Relaxed structures: Pb4SSe2Te

In Pb4SSe2Te, every Pb atom was replaced by Zn, Ge or Sn. Each began in the structure of Pb4SSe2Te, and the atoms and the lattice relaxed within its symmetry.

Sn4SSe2Te (Pmm2), held on the lattice of Pb4SSe2Te, relaxed in PBEsol (GPAW):
{"group": "Pmm2", "cell": {"a": 4.323, "b": 6.163, "c": 8.704}, "sites": [["S", "1b", 0, 0.5, 0.4843], ["Se", "1b", 0, 0.5, 0.9825], ["Se", "1c", 0.5, 0, 0.7393], ["Sn", "1a", 0, 0, 0.5138], ["Sn", "1a", 0, 0, 0.9888], ["Sn", "1d", 0.5, 0.5, 0.2858], ["Sn", "1d", 0.5, 0.5, 0.7648], ["Te", "1c", 0.5, 0, 0.2406]]}
